Cubic Na4H3F from first principles

This crystal was derived from NaF (Fm-3m) by replacing 75% of the F by H in an ordered pattern.

Method
Structure relaxed by PBEsol in the program VASP. Also run on that structure: G0W0@PBE (VASP). Relaxed separately: the machine-learned potential PET-MAD-S 1.6 and r2SCAN+D3(BJ) (GPAW).

Computing times, on virtual CPUs of a shared server
Method | k-points | One run
PBEsol (VASP) | 5×5×5 | not given
r2SCAN+D3(BJ) (GPAW) | 5×5×5 | 48 s on 2 CPUs
HSE06@PBE (GPAW) | 3×3×3 | 21 s on 2 CPUs
G0W0@PBE (VASP) | 3×3×3 | not given
PET-MAD-S 1.6 | n/a | under 1 s on 1 CPU
One run is the wall time to compute the 8-atom cell from scratch, at fixed geometry with those k-points, plus any analysis of its bands, orbitals and charges, which differs between methods.

The G0W0@PBE k-mesh misses a band edge, which was reached by a step of 0.57 eV along the PBEsol bands.

Structure
The crystal is cubic, Pm-3m (No. 221), with a = 4.738 Å. Its sites are H 3c (0, 1/2, 1/2); F 1a (0, 0, 0); Na 3d (0, 0, 1/2), 1b (1/2, 1/2, 1/2).

Properties
Property | Method and value
Band gap (eV) | PBEsol gives 3.66, G0W0@PBE gives 6.56, r2SCAN+D3(BJ) gives 4.51
Formation energy (eV/atom) | PBEsol gives −0.832, PET-MAD-S 1.6 gives −0.945, r2SCAN+D3(BJ) gives −0.979
Volume per atom (Å³) | PBEsol gives 13.29, PET-MAD-S 1.6 gives 12.99, r2SCAN+D3(BJ) gives 12.89
Mean static permittivity | PBEsol gives 8.0
Bulk modulus (GPa) | PBEsol gives 30, PET-MAD-S 1.6 gives 27, r2SCAN+D3(BJ) gives 32
Harmonic-mean electron mass (m_e) | PBEsol gives 0.460

In PBEsol the gap is indirect; the valence edge is mainly H s; the conduction edge is mainly Na s.

Stability
At 0 K, PBEsol finds no imaginary vibration at the zone centre. Its PBEsol energy of mixing from NaF and NaH in the Fm-3m structure is +7 meV/atom.